Relaxed structures: TiWO5

Hydrostatic pressure was applied to TiWO5. The atoms and the lattice relaxed at each pressure.

TiWO5 (Pm), at 2.5 GPa, relaxed in PBEsol (VASP):
{"group": "Pm", "cell": {"a": 6.097, "b": 3.696, "c": 7.264, "beta": 92.61}, "sites": [["O", "1a", 0.1115, 0, 0.5112], ["O", "1a", 0.3073, 0, 0.2041], ["O", "1a", 0.3088, 0, 0.8508], ["O", "1a", 0.6758, 0, 0.2881], ["O", "1a", 0.7106, 0, 0.6439], ["O", "1a", 0.8544, 0, 0.9888], ["O", "1b", 0.0045, 0.5, 0.2468], ["O", "1b", 0.018, 0.5, 0.7731], ["O", "1b", 0.4335, 0.5, 0.5056], ["O", "1b", 0.5616, 0.5, 0.0051], ["Ti", "1a", 0.4482, 0, 0.4667], ["Ti", "1a", 0.9822, 0, 0.2444], ["W", "1a", 0.5251, 0, 0.0327], ["W", "1a", 0.9844, 0, 0.7388]]}

TiWO5 (Pm), at 5 GPa, relaxed in PBEsol (VASP):
{"group": "Pm", "cell": {"a": 6.076, "b": 3.684, "c": 7.206, "beta": 92.42}, "sites": [["O", "1a", 0.1111, 0, 0.5102], ["O", "1a", 0.3067, 0, 0.2027], ["O", "1a", 0.3093, 0, 0.8475], ["O", "1a", 0.6744, 0, 0.2883], ["O", "1a", 0.7095, 0, 0.6453], ["O", "1a", 0.8562, 0, 0.9898], ["O", "1b", 0.0047, 0.5, 0.2463], ["O", "1b", 0.0196, 0.5, 0.7742], ["O", "1b", 0.432, 0.5, 0.5084], ["O", "1b", 0.5642, 0.5, 0.0005], ["Ti", "1a", 0.4465, 0, 0.4687], ["Ti", "1a", 0.9821, 0, 0.2468], ["W", "1a", 0.5256, 0, 0.031], ["W", "1a", 0.9841, 0, 0.7403]]}

TiWO5 (Pm), at 7.5 GPa, relaxed in PBEsol (VASP):
{"group": "Pm", "cell": {"a": 6.058, "b": 3.671, "c": 7.155, "beta": 92.26}, "sites": [["O", "1a", 0.1108, 0, 0.5094], ["O", "1a", 0.3061, 0, 0.2015], ["O", "1a", 0.3099, 0, 0.8445], ["O", "1a", 0.6732, 0, 0.2886], ["O", "1a", 0.7085, 0, 0.6466], ["O", "1a", 0.8574, 0, 0.9908], ["O", "1b", 0.0052, 0.5, 0.2458], ["O", "1b", 0.0211, 0.5, 0.7758], ["O", "1b", 0.4306, 0.5, 0.5109], ["O", "1b", 0.5664, 0.5, 0.9964], ["Ti", "1a", 0.4451, 0, 0.4704], ["Ti", "1a", 0.9817, 0, 0.2483], ["W", "1a", 0.5259, 0, 0.0295], ["W", "1a", 0.984, 0, 0.7415]]}
